Monoclinic Al6S7 from first principles

This crystal was modelled from In6S7 (P21/m) by replacing In by Al.

We optimised the atoms and lattice with plane-wave PBEsol, keeping the symmetry. We then ran the hybrid HSE06 and r2SCAN on the result. For comparison we relaxed it with the machine-learned potential PET-OMat-S.

Computing times, on virtual CPUs of a shared Intel Xeon (Granite Rapids) server
Method | k-points | One run
PBEsol | 4×8×2 | 1.8 min on 2 CPUs
r2SCAN | 4×8×2 | 1.9 min on 2 CPUs
HSE06 | 2×5×1 | 6.1 min on 1 CPU
PET-OMat-S | n/a | under 1 s on 1 CPU
One run is the wall time to compute the 26-atom cell from scratch, at fixed geometry with those k-points, plus any analysis of its bands, orbitals and charges, which differs between methods.

The HSE06 k-mesh misses a band edge, which was reached by a step of 0.44 eV along the PBEsol bands. The formation energy's elemental references include the S8 molecule.

Band gap (eV): PBEsol gives 0.04, HSE06 gives 0.53, r2SCAN gives 0.19
Formation energy (eV/atom): PBEsol gives −0.880, PET-OMat-S gives −0.819
Volume per atom (Å³): PBEsol gives 17.78, PET-OMat-S gives 18.62

At 0 K, PET-OMat-S finds it unstable, with imaginary vibration at the zone centre (down to 44i cm⁻¹).

data_Al6S7
_symmetry_space_group_name_H-M 'P21/m'
_symmetry_Int_Tables_number 11
_cell_length_a 8.32
_cell_length_b 3.552
_cell_length_c 15.92
_cell_angle_alpha 90
_cell_angle_beta 100.66
_cell_angle_gamma 90
loop_
_atom_site_label
_atom_site_fract_x
_atom_site_fract_y
_atom_site_fract_z
S1 0.2297 0.25 0.1703
S2 0.4651 0.25 0.4101
S3 0.5509 0.75 0.0909
S4 0.7536 0.25 0.2779
S5 0.8372 0.25 0.0089
S6 0.1225 0.75 0.3445
S7 0.1655 0.25 0.5293
Al1 0.1958 0.25 0.8071
Al2 0.0473 0.75 0.1152
Al3 0.0199 0.75 0.6063
Al4 0.6728 0.25 0.5307
Al5 0.3535 0.25 0.0456
Al6 0.4284 0.75 0.2727